Relaxed structures: GaN

A uniaxial stress strained GaN along [1-100]. Positive strain is tensile. The atoms and the rest of the lattice relaxed, so that the only stress is the imposed one.

GaN (P63mc), relaxed in PBEsol+D3 (SIESTA):
{"group": "P6_3mc", "cell": {"a": 3.179, "c": 5.194}, "sites": [["Ga", "2b", "1/3", "2/3", 0.0005], ["N", "2b", "1/3", "2/3", 0.3763]]}

GaN (P63mc), -2.4% uniaxial strain along [1-100], relaxed in r2SCAN (VASP):
{"group": "Cmc2_1", "cell": {"a": 3.217, "b": 5.39, "c": 5.211}, "sites": [["Ga", "4a", 0, 0.3322, 0.9991], ["N", "4a", 0, 0.33, 0.6241]]}

GaN (P63mc), -2.4% uniaxial strain along [1-100], relaxed in PBEsol+D3 (SIESTA):
{"group": "Cmc2_1", "cell": {"a": 3.206, "b": 5.373, "c": 5.212}, "sites": [["Ga", "4a", 0, 0.3326, 0.9984], ["N", "4a", 0, 0.3295, 0.6248]]}

GaN (P63mc), -1.2% uniaxial strain along [1-100], relaxed in r2SCAN (VASP):
{"group": "Cmc2_1", "cell": {"a": 3.203, "b": 5.457, "c": 5.203}, "sites": [["Ga", "4a", 0, 0.3326, 0.9995], ["N", "4a", 0, 0.3319, 0.6237]]}

GaN (P63mc), -1.2% uniaxial strain along [1-100], relaxed in PBEsol+D3 (SIESTA):
{"group": "Cmc2_1", "cell": {"a": 3.192, "b": 5.439, "c": 5.203}, "sites": [["Ga", "4a", 0, 0.333, 0.9989], ["N", "4a", 0, 0.3315, 0.6243]]}

GaN (P63mc), +1.2% uniaxial strain along [1-100], relaxed in r2SCAN (VASP):
{"group": "Cmc2_1", "cell": {"a": 3.177, "b": 5.589, "c": 5.183}, "sites": [["Ga", "4a", 0, 0.3341, 0.5004], ["N", "4a", 0, 0.3346, 0.1228]]}

GaN (P63mc), +1.2% uniaxial strain along [1-100], relaxed in PBEsol+D3 (SIESTA):
{"group": "Cmc2_1", "cell": {"a": 3.166, "b": 5.572, "c": 5.183}, "sites": [["Ga", "4a", 0, 0.3337, 0.5], ["N", "4a", 0, 0.335, 0.1232]]}

GaN (P63mc), +2.4% uniaxial strain along [1-100], relaxed in r2SCAN (VASP):
{"group": "Cmc2_1", "cell": {"a": 3.166, "b": 5.656, "c": 5.172}, "sites": [["Ga", "4a", 0, 0.3345, 0.5009], ["N", "4a", 0, 0.3359, 0.1223]]}

GaN (P63mc), +2.4% uniaxial strain along [1-100], relaxed in PBEsol+D3 (SIESTA):
{"group": "Cmc2_1", "cell": {"a": 3.154, "b": 5.638, "c": 5.172}, "sites": [["Ga", "4a", 0, 0.334, 0.5005], ["N", "4a", 0, 0.3365, 0.1227]]}

GaN (P63mc), +2.4% uniaxial strain along [1-100], other dimensions held, relaxed in r2SCAN (VASP):
{"group": "Cmc2_1", "cell": {"a": 3.189, "b": 5.656, "c": 5.194}, "sites": [["Ga", "4a", 0, 0.3342, 0.5008], ["N", "4a", 0, 0.3353, 0.1224]]}

GaN (P63mc), +2.4% uniaxial strain along [1-100], other dimensions held, relaxed in PBEsol+D3 (SIESTA):
{"group": "Cmc2_1", "cell": {"a": 3.179, "b": 5.638, "c": 5.194}, "sites": [["Ga", "4a", 0, 0.3339, 0.5005], ["N", "4a", 0, 0.3356, 0.1227]]}
